Crystal record: Nb2S5 (C2/c)

This crystal was built from Ta2O5 (C2/c) by replacing O by S, then replacing Ta by Nb.

Method
Structure relaxed by r2SCAN in our DFT code. Also run on that structure: the hybrid HSE06 (VASP). Relaxed separately: PBEsol (our DFT code).

Computing times, on virtual CPUs of a shared Intel Xeon server
Method | k-points | One run
r2SCAN (our DFT code) | 6×6×5 | 3.8 min on 1 CPU
PBEsol (our DFT code) | 6×6×5 | 2.4 min on 1 CPU
r2SCAN+D3(BJ) (our DFT code) | 6×6×5 | 1.8 min on 1 CPU
PBE0 (VASP) | 3×3×3 | not given
HSE06 (VASP) | 3×3×3 | not given
PBEsol+DMFT (w2dynamics) | 6×6×6 | not given
One run is the wall time to compute the 14-atom cell from scratch, at fixed geometry with those k-points, plus any analysis of its bands, orbitals and charges, which differs between methods. DMFT's k-points and times are for primitive cells, which can have fewer atoms, and one run covers its bands and all the iterations of its loop.

The formation energy's elemental references include the S8 molecule.

Structure
The crystal is monoclinic (C2/c). Its primitive cell in fractional coordinates:
a, b, c = 8.266, 8.266, 6.943 Å; α, β, γ = 106.01°, 106.01°, 45.4°
S 0.8997 0.1003 0.75
S 0.1003 0.8997 0.25
S 0.6971 0.5066 0.4803
S 0.3029 0.4934 0.5197
S 0.4934 0.3029 0.0197
S 0.5066 0.6971 0.9803
S 0.1046 0.3034 0.142
S 0.8954 0.6966 0.858
S 0.6966 0.8954 0.358
S 0.3034 0.1046 0.642
Nb 0.8399 0.4396 0.8548
Nb 0.1601 0.5604 0.1452
Nb 0.5604 0.1601 0.6452
Nb 0.4396 0.8399 0.3548

Properties
Band gap (eV): r2SCAN gives 0.57, HSE06 gives 0.94, PBEsol gives 0.09
Formation energy (eV/atom): r2SCAN gives −0.899, PBEsol gives −0.747
Volume per atom (Å³): r2SCAN gives 23.03, PBEsol gives 20.40
Harmonic-mean electron mass (m_e): r2SCAN gives 0.272

In r2SCAN the valence edge is mainly S p; the conduction edge is mainly Nb d. PBE0 typically makes a semiconductor's gap 0.5 eV too wide. The hybrid PBE0 in the program VASP disagrees on the band gap, giving 1.59 eV. The machine-learned potential PET-OMat-S disagrees on the volume per atom, giving 25.14 Å³. Dynamical mean-field theory (PBEsol+DMFT in w2dynamics; U = 3 eV and J = 0.48 eV on Nb d; a static U of 3 eV on S p) describes the paramagnet at 600 K. Such results depend on U and J, and a gap is typically 0.6 eV off. The paramagnet is an insulator, whose states are 9% Nb d just below the gap and 71% just above. It has a gap of about 0.7 eV and no large unscreened d moment.

Stability
At 0 K, r2SCAN finds no imaginary vibration at the zone centre, though the machine-learned potential PET-OMat-S finds almost no stiffness against one strain.